Relaxed structures: Sc2RhPd

Films of Sc2RhPd with (110) faces were cut to different thicknesses. Each has the bulk's composition, and bare surfaces. The in-plane lattice was held at the bulk's, and all atoms relaxed.

Sc2RhPd (P4/mmm), relaxed in PBEsol:
{"group": "P4/mmm", "cell": {"a": 3.163, "c": 6.714}, "sites": [["Pd", "1d", 0.5, 0.5, 0.5], ["Rh", "1c", 0.5, 0.5, 0], ["Sc", "2g", 0, 0, 0.242]]}

The (110) surface of Sc2RhPd (P4/mmm), 4.5 Å film, relaxed in r2SCAN:
8
Lattice="6.7668 0 0 0 4.5101 0 0 0 15.2622" pbc="T T F"
Sc 1.595 2.255 6.461
Sc 5.172 2.255 6.461
Rh 0 0 6.713
Pd 3.383 0 6.745
Rh 0 2.255 8.549
Pd 3.383 2.255 8.517
Sc 1.595 0 8.801
Sc 5.172 0 8.801

The (110) surface of Sc2RhPd (P4/mmm), 4.5 Å film, relaxed in PBEsol:
8
Lattice="6.714 0 0 0 4.4733 0 0 0 15.2622" pbc="T T F"
Sc 1.586 2.237 6.461
Sc 5.128 2.237 6.461
Rh 0 0 6.727
Pd 3.357 0 6.758
Rh 0 2.237 8.535
Pd 3.357 2.237 8.504
Sc 1.586 0 8.802
Sc 5.128 0 8.802

The (110) surface of Sc2RhPd (P4/mmm), 6.8 Å film, relaxed in r2SCAN:
12
Lattice="6.7668 0 0 0 4.5101 0 0 0 17.5244" pbc="T T F"
Sc 1.602 2.255 6.454
Sc 5.164 2.255 6.454
Rh 0 0 6.682
Pd 3.383 0 6.678
Sc 1.617 0 8.762
Sc 5.15 0 8.762
Rh 0 2.255 8.762
Pd 3.383 2.255 8.762
Rh 0 0 10.843
Pd 3.383 0 10.847
Sc 1.602 2.255 11.07
Sc 5.164 2.255 11.07

The (110) surface of Sc2RhPd (P4/mmm), 6.8 Å film, relaxed in PBEsol:
12
Lattice="6.714 0 0 0 4.4733 0 0 0 17.5244" pbc="T T F"
Sc 1.594 2.237 6.47
Sc 5.12 2.237 6.47
Rh 0 0 6.696
Pd 3.357 0 6.695
Sc 1.608 0 8.762
Sc 5.106 0 8.762
Rh 0 2.237 8.762
Pd 3.357 2.237 8.762
Rh 0 0 10.828
Pd 3.357 0 10.829
Sc 1.594 2.237 11.054
Sc 5.12 2.237 11.054

The (110) surface of Sc2RhPd (P4/mmm), 9.0 Å film, relaxed in r2SCAN:
16
Lattice="6.7668 0 0 0 4.5101 0 0 0 19.7866" pbc="T T F"
Sc 1.601 2.255 6.433
Sc 5.166 2.255 6.433
Rh 0 0 6.711
Pd 3.383 0 6.683
Rh 0 2.255 8.747
Pd 3.383 2.255 8.699
Sc 1.63 0 8.754
Sc 5.137 0 8.754
Rh 0 0 11.04
Sc 1.63 2.255 11.033
Sc 5.137 2.255 11.033
Pd 3.383 0 11.088
Rh 0 2.255 13.076
Pd 3.383 2.255 13.103
Sc 1.601 0 13.353
Sc 5.166 0 13.353

The (110) surface of Sc2RhPd (P4/mmm), 9.0 Å film, relaxed in PBEsol:
16
Lattice="6.714 0 0 0 4.4733 0 0 0 19.7866" pbc="T T F"
Sc 1.595 2.237 6.46
Sc 5.119 2.237 6.46
Rh 0 0 6.737
Pd 3.357 0 6.712
Pd 3.357 2.237 8.706
Sc 1.62 0 8.768
Sc 5.094 0 8.768
Rh 0 2.237 8.751
Rh 0 0 11.036
Sc 1.62 2.237 11.018
Sc 5.094 2.237 11.018
Pd 3.357 0 11.081
Rh 0 2.237 13.05
Pd 3.357 2.237 13.075
Sc 1.595 0 13.327
Sc 5.119 0 13.327

The (110) surface of Sc2RhPd (P4/mmm), 11.3 Å film, relaxed in r2SCAN:
20
Lattice="6.7668 0 0 0 4.5101 0 0 0 22.0488" pbc="T T F"
Sc 1.589 2.255 6.41
Sc 5.178 2.255 6.41
Rh 0 0 6.702
Pd 3.383 0 6.673
Sc 1.624 0 8.737
Sc 5.143 0 8.737
Pd 3.383 2.255 8.716
Rh 0 2.255 8.776
Rh 0 0 11.024
Pd 3.383 0 11.024
Sc 1.631 2.255 11.024
Sc 5.136 2.255 11.024
Sc 1.624 0 13.312
Sc 5.143 0 13.312
Rh 0 2.255 13.273
Pd 3.383 2.255 13.333
Rh 0 0 15.346
Pd 3.383 0 15.376
Sc 1.589 2.255 15.639
Sc 5.178 2.255 15.639

The (110) surface of Sc2RhPd (P4/mmm), 11.3 Å film, relaxed in PBEsol:
20
Lattice="6.714 0 0 0 4.4733 0 0 0 22.0488" pbc="T T F"
Sc 1.585 2.237 6.449
Sc 5.129 2.237 6.449
Rh 0 0 6.737
Pd 3.357 0 6.711
Pd 3.357 2.237 8.733
Sc 1.616 0 8.76
Sc 5.098 0 8.76
Rh 0 2.237 8.791
Rh 0 0 11.024
Pd 3.357 0 11.024
Sc 1.621 2.237 11.024
Sc 5.093 2.237 11.024
Sc 1.616 0 13.288
Sc 5.098 0 13.288
Rh 0 2.237 13.257
Pd 3.357 2.237 13.315
Rh 0 0 15.311
Pd 3.357 0 15.338
Sc 1.585 2.237 15.6
Sc 5.129 2.237 15.6
